Relaxed structures: Ga5P2As3

Biaxial strain was applied to Ga5P2As3 in the (0001) plane. Positive strain is tensile. Indices refer to the conventional cell of the ordered crystal (R3m). On the cubic axes of the simpler crystal in which P and As aren't told apart, (0001) is of the type {111}. The atoms and the rest of the lattice relaxed, so that the only stress is the imposed one.

Ga5P2As3 (R3m), -1.5% biaxial strain in the (0001) plane, relaxed in PBEsol (VASP):
{"group": "R3m", "cell": {"a": 3.88, "c": 48.58}, "sites": [["As", "3a", 0, 0, 0.1487], ["As", "3a", 0, 0, 0.5503], ["As", "3a", 0, 0, 0.9518], ["Ga", "3a", 0, 0, 0.0022], ["Ga", "3a", 0, 0, 0.199], ["Ga", "3a", 0, 0, 0.3998], ["Ga", "3a", 0, 0, 0.6005], ["Ga", "3a", 0, 0, 0.7974], ["P", "3a", 0, 0, 0.3513], ["P", "3a", 0, 0, 0.749]]}

Ga5P2As3 (R3m), -3% biaxial strain in the (0001) plane, relaxed in PBEsol (VASP):
{"group": "R3m", "cell": {"a": 3.821, "c": 48.94}, "sites": [["As", "3a", 0, 0, 0.0479], ["As", "3a", 0, 0, 0.4495], ["As", "3a", 0, 0, 0.851], ["Ga", "3a", 0, 0, 0.2029], ["Ga", "3a", 0, 0, 0.3997], ["Ga", "3a", 0, 0, 0.6004], ["Ga", "3a", 0, 0, 0.8013], ["Ga", "3a", 0, 0, 0.998], ["P", "3a", 0, 0, 0.2508], ["P", "3a", 0, 0, 0.6485]]}

Ga5P2As3 (R3m), -4.5% biaxial strain in the (0001) plane, relaxed in PBEsol (VASP):
{"group": "R3m", "cell": {"a": 3.762, "c": 49.311}, "sites": [["As", "3a", 0, 0, 0.1492], ["As", "3a", 0, 0, 0.5508], ["As", "3a", 0, 0, 0.9524], ["Ga", "3a", 0, 0, 0.0018], ["Ga", "3a", 0, 0, 0.1985], ["Ga", "3a", 0, 0, 0.3994], ["Ga", "3a", 0, 0, 0.6001], ["Ga", "3a", 0, 0, 0.7968], ["P", "3a", 0, 0, 0.3517], ["P", "3a", 0, 0, 0.7494]]}

Ga5P2As3 (R3m), -4.5% biaxial strain in the (0001) plane, other dimensions held, relaxed in PBEsol (VASP):
{"group": "R3m", "cell": {"a": 3.762, "c": 48.241}, "sites": [["As", "3a", 0, 0, 0.1491], ["As", "3a", 0, 0, 0.5506], ["As", "3a", 0, 0, 0.9522], ["Ga", "3a", 0, 0, 0.002], ["Ga", "3a", 0, 0, 0.1986], ["Ga", "3a", 0, 0, 0.3996], ["Ga", "3a", 0, 0, 0.6002], ["Ga", "3a", 0, 0, 0.797], ["P", "3a", 0, 0, 0.3515], ["P", "3a", 0, 0, 0.7492]]}
